Relaxed structures: RuW3Ni2Cu2Al8

In RuW3Ni2Cu2Al8, every Cu atom was replaced by Co or Ag. Each began in the structure of RuW3Ni2Cu2Al8, and the atoms and the lattice relaxed within its symmetry.

RuW3Ni2Cu2Al8 (Fmmm), relaxed in BEEF-vdW (VASP):
{"group": "Fmmm", "cell": {"a": 6.478, "b": 11.618, "c": 11.914}, "sites": [["Al", "32p", 0.2277, 0.1267, 0.1305], ["Cu", "8i", 0, 0, 0.2609], ["Ni", "8c", 0, 0.25, 0.25], ["Ru", "4a", 0, 0, 0], ["W", "4b", 0, 0, 0.5], ["W", "8h", 0, 0.2304, 0.5]]}

RuW3Ni2Cu2Al8 (Fmmm), relaxed in r2SCAN+rVV10 (our DFT code):
{"group": "Fmmm", "cell": {"a": 6.418, "b": 11.453, "c": 11.774}, "sites": [["Al", "32p", 0.2269, 0.1267, 0.1312], ["Cu", "8i", 0, 0, 0.2611], ["Ni", "8c", 0, 0.25, 0.25], ["Ru", "4a", 0, 0, 0], ["W", "4b", 0, 0, 0.5], ["W", "8h", 0, 0.23, 0.5]]}

RuW3Ni2Cu2Al8 (Fmmm), relaxed in HSE06 (our DFT code):
{"group": "Fmmm", "cell": {"a": 6.508, "b": 11.51, "c": 11.707}, "sites": [["Al", "32p", 0.2248, 0.1276, 0.3713], ["Cu", "8i", 0, 0, 0.2388], ["Ni", "8c", 0, 0.25, 0.25], ["Ru", "4b", 0, 0, 0.5], ["W", "4a", 0, 0, 0], ["W", "8h", 0, 0.2281, 0]]}

RuW3Ni2Co2Al8 (Fmmm), relaxed in PBEsol (our DFT code):
{"group": "Fmmm", "cell": {"a": 6.038, "b": 11.265, "c": 12.294}, "sites": [["Al", "32p", 0.2372, 0.1222, 0.3617], ["Co", "8i", 0, 0, 0.246], ["Ni", "8c", 0, 0.25, 0.25], ["Ru", "4b", 0, 0, 0.5], ["W", "4a", 0, 0, 0], ["W", "8h", 0, 0.2374, 0]]}

RuW3Ni2Co2Al8 (Fmmm), relaxed in BEEF-vdW (VASP):
{"group": "Fmmm", "cell": {"a": 6.103, "b": 11.416, "c": 12.401}, "sites": [["Al", "32p", 0.2369, 0.1221, 0.3621], ["Co", "8i", 0, 0, 0.2459], ["Ni", "8c", 0, 0.25, 0.25], ["Ru", "4b", 0, 0, 0.5], ["W", "4a", 0, 0, 0], ["W", "8h", 0, 0.2369, 0]]}

RuW3Ni2Co2Al8 (Fmmm), relaxed in r2SCAN+rVV10 (our DFT code):
{"group": "Fmmm", "cell": {"a": 5.977, "b": 11.252, "c": 12.41}, "sites": [["Al", "32p", 0.2397, 0.1222, 0.3608], ["Co", "8i", 0, 0, 0.2471], ["Ni", "8c", 0, 0.25, 0.25], ["Ru", "4b", 0, 0, 0.5], ["W", "4a", 0, 0, 0], ["W", "8h", 0, 0.2398, 0]]}

RuW3Ni2Ag2Al8 (Fmmm), relaxed in PBEsol (our DFT code):
{"group": "Fmmm", "cell": {"a": 6.615, "b": 11.597, "c": 11.862}, "sites": [["Ag", "8i", 0, 0, 0.2415], ["Al", "32p", 0.2254, 0.1312, 0.3744], ["Ni", "8c", 0, 0.25, 0.25], ["Ru", "4b", 0, 0, 0.5], ["W", "4a", 0, 0, 0], ["W", "8h", 0, 0.228, 0]]}

RuW3Ni2Ag2Al8 (Fmmm), relaxed in BEEF-vdW (VASP):
{"group": "Fmmm", "cell": {"a": 6.679, "b": 11.763, "c": 12.025}, "sites": [["Ag", "8i", 0, 0, 0.2415], ["Al", "32p", 0.2255, 0.1315, 0.3754], ["Ni", "8c", 0, 0.25, 0.25], ["Ru", "4b", 0, 0, 0.5], ["W", "4a", 0, 0, 0], ["W", "8h", 0, 0.2281, 0]]}

RuW3Ni2Ag2Al8 (Fmmm), relaxed in r2SCAN+rVV10 (our DFT code):
{"group": "Fmmm", "cell": {"a": 6.625, "b": 11.603, "c": 11.85}, "sites": [["Ag", "8i", 0, 0, 0.2415], ["Al", "32p", 0.2248, 0.1315, 0.3746], ["Ni", "8c", 0, 0.25, 0.25], ["Ru", "4b", 0, 0, 0.5], ["W", "4a", 0, 0, 0], ["W", "8h", 0, 0.2278, 0]]}

RuW3Ni2Ag2Al8 (Fmmm), relaxed in HSE06 (our DFT code):
{"group": "Fmmm", "cell": {"a": 6.649, "b": 11.654, "c": 11.869}, "sites": [["Ag", "8i", 0, 0, 0.2415], ["Al", "32p", 0.2237, 0.1315, 0.3766], ["Ni", "8c", 0, 0.25, 0.25], ["Ru", "4b", 0, 0, 0.5], ["W", "4a", 0, 0, 0], ["W", "8h", 0, 0.227, 0]]}

RuW3Ni2Ag2Al8 (Fmmm), held on the lattice of RuW3Ni2Cu2Al8, relaxed in r2SCAN (our DFT code):
{"group": "Fmmm", "cell": {"a": 6.446, "b": 11.479, "c": 11.779}, "sites": [["Ag", "8i", 0, 0, 0.2414], ["Al", "32p", 0.2256, 0.1314, 0.3735], ["Ni", "8c", 0, 0.25, 0.25], ["Ru", "4b", 0, 0, 0.5], ["W", "4a", 0, 0, 0], ["W", "8h", 0, 0.2288, 0]]}

RuW3Ni2Ag2Al8 (Fmmm), held on the lattice of RuW3Ni2Cu2Al8, relaxed in PBEsol (our DFT code):
{"group": "Fmmm", "cell": {"a": 6.402, "b": 11.462, "c": 11.8}, "sites": [["Ag", "8i", 0, 0, 0.2587], ["Al", "32p", 0.2263, 0.1311, 0.127], ["Ni", "8c", 0, 0.25, 0.25], ["Ru", "4a", 0, 0, 0], ["W", "4b", 0, 0, 0.5], ["W", "8h", 0, 0.2292, 0.5]]}

RuW3Ni2Ag2Al8 (Fmmm), held on the lattice of RuW3Ni2Cu2Al8, relaxed in BEEF-vdW (VASP):
{"group": "Fmmm", "cell": {"a": 6.478, "b": 11.618, "c": 11.913}, "sites": [["Ag", "8i", 0, 0, 0.2415], ["Al", "32p", 0.2264, 0.1314, 0.3739], ["Ni", "8c", 0, 0.25, 0.25], ["Ru", "4b", 0, 0, 0.5], ["W", "4a", 0, 0, 0], ["W", "8h", 0, 0.2293, 0]]}

RuW3Ni2Ag2Al8 (Fmmm), held on the lattice of RuW3Ni2Cu2Al8, relaxed in r2SCAN+rVV10 (our DFT code):
{"group": "Fmmm", "cell": {"a": 6.421, "b": 11.452, "c": 11.772}, "sites": [["Ag", "8i", 0, 0, 0.2413], ["Al", "32p", 0.2258, 0.1313, 0.3732], ["Ni", "8c", 0, 0.25, 0.25], ["Ru", "4b", 0, 0, 0.5], ["W", "4a", 0, 0, 0], ["W", "8h", 0, 0.229, 0]]}
